Relaxed structures: Ti3InN

In Ti3InN, one N atom in 6 was replaced by B, S or As. All runs used one cell of 30 atoms, in which the atoms and the lattice relaxed.

Ti3InN (Cmmm), relaxed in PBEsol:
{"group": "Cmmm", "cell": {"a": 8.379, "b": 11.633, "c": 3.059}, "sites": [["In", "2a", 0, 0, 0], ["In", "2c", 0, 0.5, 0.5], ["N", "4e", 0.25, 0.25, 0], ["Ti", "4i", 0, 0.2787, 0], ["Ti", "8q", 0.2128, 0.1388, 0.5]]}

Ti3InN (Cmmm), relaxed in HSE06:
{"group": "Cmmm", "cell": {"a": 8.409, "b": 11.72, "c": 3.064}, "sites": [["In", "2a", 0, 0, 0], ["In", "2c", 0, 0.5, 0.5], ["N", "4e", 0.25, 0.25, 0], ["Ti", "4i", 0, 0.2799, 0], ["Ti", "8q", 0.2121, 0.1403, 0.5]]}

Ti3InN (Cmmm), relaxed in HSE12:
{"group": "Cmmm", "cell": {"a": 8.394, "b": 11.726, "c": 3.053}, "sites": [["In", "2a", 0, 0, 0], ["In", "2c", 0, 0.5, 0.5], ["N", "4e", 0.25, 0.25, 0], ["Ti", "4i", 0, 0.2808, 0], ["Ti", "8q", 0.2115, 0.1406, 0.5]]}

B substituting for N in Ti3InN (Cmmm), 1 in 6, relaxed in r2SCAN:
{"group": "P2/m", "cell": {"a": 7.221, "b": 9.315, "c": 7.268, "beta": 108.24}, "sites": [["B", "1c", 0, 0, 0.5], ["In", "1a", 0, 0, 0], ["In", "1h", 0.5, 0.5, 0.5], ["In", "2i", 0, 0.3358, 0], ["In", "2l", 0.5, 0.1667, 0.5], ["N", "1d", 0.5, 0, 0], ["N", "2j", 0.5, 0.3338, 0], ["N", "2k", 0, 0.3344, 0.5], ["Ti", "2m", 0.2842, 0, 0.7255], ["Ti", "2n", 0.0719, 0.5, 0.3515], ["Ti", "2n", 0.3526, 0.5, 0.0742], ["Ti", "4o", 0.0749, 0.1734, 0.3456], ["Ti", "4o", 0.2797, 0.3346, 0.722], ["Ti", "4o", 0.3517, 0.1678, 0.0734]]}

B substituting for N in Ti3InN (Cmmm), 1 in 6, relaxed in PBEsol:
{"group": "P2/m", "cell": {"a": 7.169, "b": 9.223, "c": 7.219, "beta": 108.28}, "sites": [["B", "1c", 0, 0, 0.5], ["In", "1a", 0, 0, 0], ["In", "1h", 0.5, 0.5, 0.5], ["In", "2i", 0, 0.3359, 0], ["In", "2l", 0.5, 0.1666, 0.5], ["N", "1d", 0.5, 0, 0], ["N", "2j", 0.5, 0.3338, 0], ["N", "2k", 0, 0.3345, 0.5], ["Ti", "2m", 0.2846, 0, 0.7258], ["Ti", "2n", 0.0729, 0.5, 0.3514], ["Ti", "2n", 0.3526, 0.5, 0.0752], ["Ti", "4o", 0.0761, 0.1737, 0.3456], ["Ti", "4o", 0.2791, 0.3342, 0.722], ["Ti", "4o", 0.3517, 0.1677, 0.0742]]}

B substituting for N in Ti3InN (Cmmm), 1 in 6, relaxed in HSE06:
{"group": "P2/m", "cell": {"a": 7.209, "b": 9.25, "c": 7.263, "beta": 108.48}, "sites": [["B", "1c", 0, 0, 0.5], ["In", "1a", 0, 0, 0], ["In", "1h", 0.5, 0.5, 0.5], ["In", "2i", 0, 0.3358, 0], ["In", "2l", 0.5, 0.1664, 0.5], ["N", "1d", 0.5, 0, 0], ["N", "2j", 0.5, 0.3339, 0], ["N", "2k", 0, 0.3343, 0.5], ["Ti", "2m", 0.2844, 0, 0.7252], ["Ti", "2n", 0.0694, 0.5, 0.352], ["Ti", "2n", 0.3535, 0.5, 0.0725], ["Ti", "4o", 0.0726, 0.1736, 0.3457], ["Ti", "4o", 0.2812, 0.3346, 0.7213], ["Ti", "4o", 0.3525, 0.168, 0.0719]]}

S substituting for N in Ti3InN (Cmmm), 1 in 6, relaxed in r2SCAN:
{"group": "P2/m", "cell": {"a": 7.2, "b": 9.437, "c": 7.295, "beta": 107.56}, "sites": [["In", "1a", 0, 0, 0], ["In", "1h", 0.5, 0.5, 0.5], ["In", "2i", 0, 0.3395, 0], ["In", "2l", 0.5, 0.167, 0.5], ["N", "1d", 0.5, 0, 0], ["N", "2j", 0.5, 0.3342, 0], ["N", "2k", 0, 0.3392, 0.5], ["S", "1c", 0, 0, 0.5], ["Ti", "2m", 0.2981, 0, 0.7358], ["Ti", "2n", 0.0713, 0.5, 0.3507], ["Ti", "2n", 0.3557, 0.5, 0.0772], ["Ti", "4o", 0.081, 0.1879, 0.3415], ["Ti", "4o", 0.2814, 0.3367, 0.7243], ["Ti", "4o", 0.3511, 0.169, 0.0726]]}

S substituting for N in Ti3InN (Cmmm), 1 in 6, relaxed in PBEsol:
{"group": "P2/m", "cell": {"a": 7.148, "b": 9.345, "c": 7.242, "beta": 107.61}, "sites": [["In", "1a", 0, 0, 0], ["In", "1h", 0.5, 0.5, 0.5], ["In", "2i", 0, 0.3395, 0], ["In", "2l", 0.5, 0.167, 0.5], ["N", "1d", 0.5, 0, 0], ["N", "2j", 0.5, 0.3344, 0], ["N", "2k", 0, 0.3393, 0.5], ["S", "1c", 0, 0, 0.5], ["Ti", "2m", 0.2983, 0, 0.7352], ["Ti", "2n", 0.0728, 0.5, 0.3508], ["Ti", "2n", 0.3553, 0.5, 0.0779], ["Ti", "4o", 0.0813, 0.1876, 0.3415], ["Ti", "4o", 0.2805, 0.336, 0.7241], ["Ti", "4o", 0.3511, 0.169, 0.073]]}

S substituting for N in Ti3InN (Cmmm), 1 in 6, relaxed in HSE06:
{"group": "P2/m", "cell": {"a": 7.189, "b": 9.359, "c": 7.292, "beta": 107.81}, "sites": [["In", "1a", 0, 0, 0], ["In", "1h", 0.5, 0.5, 0.5], ["In", "2i", 0, 0.3389, 0], ["In", "2l", 0.5, 0.1665, 0.5], ["N", "1d", 0.5, 0, 0], ["N", "2j", 0.5, 0.3335, 0], ["N", "2k", 0, 0.3399, 0.5], ["S", "1c", 0, 0, 0.5], ["Ti", "2m", 0.2977, 0, 0.7352], ["Ti", "2n", 0.0689, 0.5, 0.3508], ["Ti", "2n", 0.357, 0.5, 0.0763], ["Ti", "4o", 0.0802, 0.1883, 0.3432], ["Ti", "4o", 0.2828, 0.3366, 0.724], ["Ti", "4o", 0.352, 0.1684, 0.0717]]}

As substituting for N in Ti3InN (Cmmm), 1 in 6, relaxed in r2SCAN:
{"group": "P2/m", "cell": {"a": 7.202, "b": 9.522, "c": 7.327, "beta": 107.08}, "sites": [["As", "1c", 0, 0, 0.5], ["In", "1a", 0, 0, 0], ["In", "1h", 0.5, 0.5, 0.5], ["In", "2i", 0, 0.3425, 0], ["In", "2l", 0.5, 0.1679, 0.5], ["N", "1d", 0.5, 0, 0], ["N", "2j", 0.5, 0.3353, 0], ["N", "2k", 0, 0.3408, 0.5], ["Ti", "2m", 0.3081, 0, 0.7412], ["Ti", "2n", 0.0717, 0.5, 0.3512], ["Ti", "2n", 0.3563, 0.5, 0.0784], ["Ti", "4o", 0.0846, 0.1962, 0.3378], ["Ti", "4o", 0.2816, 0.3382, 0.7252], ["Ti", "4o", 0.3501, 0.1707, 0.0709]]}

As substituting for N in Ti3InN (Cmmm), 1 in 6, relaxed in PBEsol:
{"group": "P2/m", "cell": {"a": 7.147, "b": 9.43, "c": 7.277, "beta": 107.13}, "sites": [["As", "1c", 0, 0, 0.5], ["In", "1a", 0, 0, 0], ["In", "1h", 0.5, 0.5, 0.5], ["In", "2i", 0, 0.3426, 0], ["In", "2l", 0.5, 0.1677, 0.5], ["N", "1d", 0.5, 0, 0], ["N", "2j", 0.5, 0.3354, 0], ["N", "2k", 0, 0.3411, 0.5], ["Ti", "2m", 0.3088, 0, 0.7404], ["Ti", "2n", 0.0731, 0.5, 0.3512], ["Ti", "2n", 0.3561, 0.5, 0.0791], ["Ti", "4o", 0.085, 0.1961, 0.3378], ["Ti", "4o", 0.2806, 0.3371, 0.7248], ["Ti", "4o", 0.3501, 0.1705, 0.0712]]}

As substituting for N in Ti3InN (Cmmm), 1 in 6, relaxed in HSE06:
{"group": "P2/m", "cell": {"a": 7.188, "b": 9.45, "c": 7.323, "beta": 107.27}, "sites": [["As", "1c", 0, 0, 0.5], ["In", "1a", 0, 0, 0], ["In", "1h", 0.5, 0.5, 0.5], ["In", "2i", 0, 0.3421, 0], ["In", "2l", 0.5, 0.1672, 0.5], ["N", "1d", 0.5, 0, 0], ["N", "2j", 0.5, 0.3347, 0], ["N", "2k", 0, 0.341, 0.5], ["Ti", "2m", 0.3078, 0, 0.7421], ["Ti", "2n", 0.0696, 0.5, 0.3518], ["Ti", "2n", 0.3578, 0.5, 0.0778], ["Ti", "4o", 0.084, 0.1969, 0.3391], ["Ti", "4o", 0.2829, 0.3387, 0.7255], ["Ti", "4o", 0.3511, 0.1703, 0.0704]]}

As substituting for N in Ti3InN (Cmmm), 1 in 6, relaxed in HSE12:
{"group": "P2/m", "cell": {"a": 7.174, "b": 9.425, "c": 7.314, "beta": 107.22}, "sites": [["As", "1c", 0, 0, 0.5], ["In", "1a", 0, 0, 0], ["In", "1h", 0.5, 0.5, 0.5], ["In", "2i", 0, 0.3423, 0], ["In", "2l", 0.5, 0.1673, 0.5], ["N", "1d", 0.5, 0, 0], ["N", "2j", 0.5, 0.3342, 0], ["N", "2k", 0, 0.3406, 0.5], ["Ti", "2m", 0.3077, 0, 0.7425], ["Ti", "2n", 0.0699, 0.5, 0.3522], ["Ti", "2n", 0.3586, 0.5, 0.0786], ["Ti", "4o", 0.0841, 0.197, 0.3389], ["Ti", "4o", 0.2836, 0.3397, 0.7259], ["Ti", "4o", 0.351, 0.1701, 0.0705]]}
